Relaxed structures: Nb3Si5C8

Hydrostatic pressure was applied to Nb3Si5C8. The atoms and the lattice relaxed at each pressure.

Nb3Si5C8 (P3m1), relaxed in optPBE-vdW (VASP):
{"group": "P3m1", "cell": {"a": 3.197, "c": 21.832}, "sites": [["C", "1a", 0, 0, 0.0054], ["C", "1a", 0, 0, 0.2363], ["C", "1a", 0, 0, 0.4904], ["C", "1a", 0, 0, 0.7475], ["C", "1b", "1/3", "2/3", 0.1207], ["C", "1b", "1/3", "2/3", 0.6335], ["C", "1c", "2/3", "1/3", 0.377], ["C", "1c", "2/3", "1/3", 0.891], ["Nb", "1a", 0, 0, 0.3365], ["Nb", "1a", 0, 0, 0.5921], ["Nb", "1a", 0, 0, 0.849], ["Si", "1a", 0, 0, 0.0939], ["Si", "1b", "1/3", "2/3", 0.2099], ["Si", "1b", "1/3", "2/3", 0.7238], ["Si", "1c", "2/3", "1/3", 0.4672], ["Si", "1c", "2/3", "1/3", 0.9778]]}

Nb3Si5C8 (P3m1), at 3 GPa, relaxed in r2SCAN (VASP):
{"group": "P3m1", "cell": {"a": 3.167, "c": 21.495}, "sites": [["C", "1a", 0, 0, 0.0051], ["C", "1a", 0, 0, 0.2362], ["C", "1a", 0, 0, 0.4901], ["C", "1a", 0, 0, 0.747], ["C", "1b", "1/3", "2/3", 0.1207], ["C", "1b", "1/3", "2/3", 0.6335], ["C", "1c", "2/3", "1/3", 0.3772], ["C", "1c", "2/3", "1/3", 0.8907], ["Nb", "1a", 0, 0, 0.3369], ["Nb", "1a", 0, 0, 0.5924], ["Nb", "1a", 0, 0, 0.849], ["Si", "1a", 0, 0, 0.094], ["Si", "1b", "1/3", "2/3", 0.21], ["Si", "1b", "1/3", "2/3", 0.7239], ["Si", "1c", "2/3", "1/3", 0.4676], ["Si", "1c", "2/3", "1/3", 0.9777]]}

Nb3Si5C8 (P3m1), at 3 GPa, relaxed in PBEsol (VASP):
{"group": "P3m1", "cell": {"a": 3.154, "c": 21.476}, "sites": [["C", "1a", 0, 0, 0.0053], ["C", "1a", 0, 0, 0.2365], ["C", "1a", 0, 0, 0.4904], ["C", "1a", 0, 0, 0.7474], ["C", "1b", "1/3", "2/3", 0.1209], ["C", "1b", "1/3", "2/3", 0.6334], ["C", "1c", "2/3", "1/3", 0.3772], ["C", "1c", "2/3", "1/3", 0.8906], ["Nb", "1a", 0, 0, 0.3365], ["Nb", "1a", 0, 0, 0.5917], ["Nb", "1a", 0, 0, 0.8484], ["Si", "1a", 0, 0, 0.0942], ["Si", "1b", "1/3", "2/3", 0.2103], ["Si", "1b", "1/3", "2/3", 0.7238], ["Si", "1c", "2/3", "1/3", 0.4676], ["Si", "1c", "2/3", "1/3", 0.9779]]}

Nb3Si5C8 (P3m1), at 3 GPa, relaxed in optPBE-vdW (VASP):
{"group": "P3m1", "cell": {"a": 3.18, "c": 21.721}, "sites": [["C", "1a", 0, 0, 0.0054], ["C", "1a", 0, 0, 0.2361], ["C", "1a", 0, 0, 0.4904], ["C", "1a", 0, 0, 0.7474], ["C", "1b", "1/3", "2/3", 0.1207], ["C", "1b", "1/3", "2/3", 0.6337], ["C", "1c", "2/3", "1/3", 0.3773], ["C", "1c", "2/3", "1/3", 0.8911], ["Nb", "1a", 0, 0, 0.3363], ["Nb", "1a", 0, 0, 0.592], ["Nb", "1a", 0, 0, 0.8488], ["Si", "1a", 0, 0, 0.0939], ["Si", "1b", "1/3", "2/3", 0.2098], ["Si", "1b", "1/3", "2/3", 0.7238], ["Si", "1c", "2/3", "1/3", 0.4673], ["Si", "1c", "2/3", "1/3", 0.9779]]}

Nb3Si5C8 (P3m1), at 6 GPa, relaxed in optPBE-vdW (VASP):
{"group": "P3m1", "cell": {"a": 3.165, "c": 21.616}, "sites": [["C", "1a", 0, 0, 0.0054], ["C", "1a", 0, 0, 0.236], ["C", "1a", 0, 0, 0.4903], ["C", "1a", 0, 0, 0.7473], ["C", "1b", "1/3", "2/3", 0.1207], ["C", "1b", "1/3", "2/3", 0.6339], ["C", "1c", "2/3", "1/3", 0.3775], ["C", "1c", "2/3", "1/3", 0.8912], ["Nb", "1a", 0, 0, 0.3362], ["Nb", "1a", 0, 0, 0.5919], ["Nb", "1a", 0, 0, 0.8487], ["Si", "1a", 0, 0, 0.094], ["Si", "1b", "1/3", "2/3", 0.2098], ["Si", "1b", "1/3", "2/3", 0.7238], ["Si", "1c", "2/3", "1/3", 0.4674], ["Si", "1c", "2/3", "1/3", 0.978]]}

Nb3Si5C8 (P3m1), at 9 GPa, relaxed in r2SCAN (VASP):
{"group": "P3m1", "cell": {"a": 3.14, "c": 21.301}, "sites": [["C", "1a", 0, 0, 0.0052], ["C", "1a", 0, 0, 0.236], ["C", "1a", 0, 0, 0.49], ["C", "1a", 0, 0, 0.7467], ["C", "1b", "1/3", "2/3", 0.1206], ["C", "1b", "1/3", "2/3", 0.6338], ["C", "1c", "2/3", "1/3", 0.3775], ["C", "1c", "2/3", "1/3", 0.8909], ["Nb", "1a", 0, 0, 0.3367], ["Nb", "1a", 0, 0, 0.5922], ["Nb", "1a", 0, 0, 0.8487], ["Si", "1a", 0, 0, 0.0941], ["Si", "1b", "1/3", "2/3", 0.21], ["Si", "1b", "1/3", "2/3", 0.724], ["Si", "1c", "2/3", "1/3", 0.4677], ["Si", "1c", "2/3", "1/3", 0.9779]]}

Nb3Si5C8 (P3m1), at 9 GPa, relaxed in PBEsol (VASP):
{"group": "P3m1", "cell": {"a": 3.127, "c": 21.288}, "sites": [["C", "1a", 0, 0, 0.0053], ["C", "1a", 0, 0, 0.2363], ["C", "1a", 0, 0, 0.4902], ["C", "1a", 0, 0, 0.7472], ["C", "1b", "1/3", "2/3", 0.1208], ["C", "1b", "1/3", "2/3", 0.6337], ["C", "1c", "2/3", "1/3", 0.3775], ["C", "1c", "2/3", "1/3", 0.8908], ["Nb", "1a", 0, 0, 0.3363], ["Nb", "1a", 0, 0, 0.5915], ["Nb", "1a", 0, 0, 0.8482], ["Si", "1a", 0, 0, 0.0943], ["Si", "1b", "1/3", "2/3", 0.2102], ["Si", "1b", "1/3", "2/3", 0.7238], ["Si", "1c", "2/3", "1/3", 0.4676], ["Si", "1c", "2/3", "1/3", 0.9781]]}

Nb3Si5C8 (P3m1), at 9 GPa, relaxed in optPBE-vdW (VASP):
{"group": "P3m1", "cell": {"a": 3.15, "c": 21.519}, "sites": [["C", "1a", 0, 0, 0.0055], ["C", "1a", 0, 0, 0.2359], ["C", "1a", 0, 0, 0.4902], ["C", "1a", 0, 0, 0.7473], ["C", "1b", "1/3", "2/3", 0.1207], ["C", "1b", "1/3", "2/3", 0.6341], ["C", "1c", "2/3", "1/3", 0.3776], ["C", "1c", "2/3", "1/3", 0.8913], ["Nb", "1a", 0, 0, 0.336], ["Nb", "1a", 0, 0, 0.5917], ["Nb", "1a", 0, 0, 0.8486], ["Si", "1a", 0, 0, 0.094], ["Si", "1b", "1/3", "2/3", 0.2098], ["Si", "1b", "1/3", "2/3", 0.7239], ["Si", "1c", "2/3", "1/3", 0.4674], ["Si", "1c", "2/3", "1/3", 0.9781]]}
